Computed properties of HfNb5N6 (C2/m)

The starting structure is that of NbN (Fm-3m), with 1/6 of the Nb replaced by Hf in one ordered arrangement.

Method
The DFT code relaxed the cell in PBE, with the DFT code's soft PAW datasets, plane waves to 420 eV, Gaussian smearing of 0.1 eV. A copy was also relaxed with the machine-learned potential SevenNet-0.

Computing times, on virtual CPUs of a shared Intel Xeon (Granite Rapids) server
Method | k-points | One run
PBE | 11×7×11 | 3.6 min on 2 CPUs
SevenNet-0 | n/a | under 1 s on 1 CPU
One run is the wall time to compute the 12-atom cell from scratch, at fixed geometry with those k-points, plus any analysis of its bands, orbitals and charges, which differs between methods.

A machine-learned potential finds that this structure, once disturbed, distorts and gains at least 8 meV per atom. The density of states is a broadened average over interpolated bands, and can be 20% or more from the value at the Fermi level itself. PBE: This metal's phonons change too much with the k-mesh or smearing to give. The k-mesh alone can make changes of about 3% in the density of states, so its trend here is hardly resolved.

Structure
data_HfNb5N6
_symmetry_space_group_name_H-M 'C2/m'
_symmetry_Int_Tables_number 12
_cell_length_a 16.234
_cell_length_b 3.115
_cell_length_c 5.512
_cell_angle_alpha 90
_cell_angle_beta 108.59
_cell_angle_gamma 90
loop_
_atom_site_label
_atom_site_fract_x
_atom_site_fract_y
_atom_site_fract_z
N1 0.243 0 0.2253
N2 0.4133 0 0.0774
N3 0.0808 0 0.3981
Nb1 0.1633 0 0.7992
Nb2 0.3278 0 0.6411
Nb3 0 0.5 0.5
Hf1 0 0 0

Properties
Property | Method and value
Formation energy (eV/atom) | PBE gives −1.111, SevenNet-0 gives −1.162
Volume per atom (Å³) | PBE gives 11.01, SevenNet-0 gives 11.10
Bulk modulus (GPa) | SevenNet-0 gives 303
Density of states within 0.4 eV of E_F (states/eV per atom) | PBE gives 0.37

It has no band gap in PBE, and the states at the Fermi level are mainly Nb d.

Stability
At 0 K, PBE finds it unstable against strain.